Crystal record: ScIn2Al3N6 (P3m1)

This crystal was derived from GaAlN2 (P3m1; itself made from GaN by substitution) by replacing Ga by In, then replacing 33.3% of the In by Sc in an ordered pattern.

How was it computed?
Structure relaxed by PBE in our DFT code. Also run on that structure: the hybrid PBE0 (VASP). Relaxed separately: the machine-learned potential MACE-MPA-0.

Computing times, on virtual CPUs of a shared Intel Xeon (Granite Rapids) server
Method | k-points | One run
PBE (our DFT code) | 9×9×2 | 49 s on 1 CPU
r2SCAN (VASP) | 9×9×2 | not given
PBE0 (VASP) | 5×5×1 | not given
MACE-MPA-0 | n/a | under 1 s on 1 CPU
One run is the wall time to compute the 12-atom cell from scratch, at fixed geometry with those k-points, plus any analysis of its bands, orbitals and charges, which differs between methods.

Where are the atoms?
data_ScIn2Al3N6
_symmetry_space_group_name_H-M 'P3m1'
_symmetry_Int_Tables_number 156
_cell_length_a 3.34
_cell_length_b 3.34
_cell_length_c 16.194
_cell_angle_alpha 90
_cell_angle_beta 90
_cell_angle_gamma 120
loop_
_atom_site_label
_atom_site_fract_x
_atom_site_fract_y
_atom_site_fract_z
N1 0.3333 0.6667 0.2868
N2 0 0 0.1369
N3 0.3333 0.6667 0.6086
N4 0 0 0.4353
N5 0.3333 0.6667 0.9873
N6 0 0 0.797
Al1 0.3333 0.6667 0.1696
Al2 0 0 0.3192
Al3 0 0 0.0195
Sc1 0.3333 0.6667 0.478
In1 0 0 0.6622
In2 0.3333 0.6667 0.8497

What does the calculation predict?
Property | Method and value
Band gap (eV) | PBE gives 0.81, PBE0 gives 2.44
Formation energy (eV/atom) | PBE gives −0.810, MACE-MPA-0 gives −0.904
Volume per atom (Å³) | PBE gives 13.04, MACE-MPA-0 gives 12.97
Bulk modulus (GPa) | PBE gives 153
Harmonic-mean electron mass (m_e) | PBE gives 0.239

In PBE the gap is direct; the valence edge is mainly N p; the conduction edge is mainly N s, In s and N p.

What is known of its stability?
At 0 K, PBE finds no imaginary vibration at the zone centre, though MACE-MPA-0 finds it unstable against strain.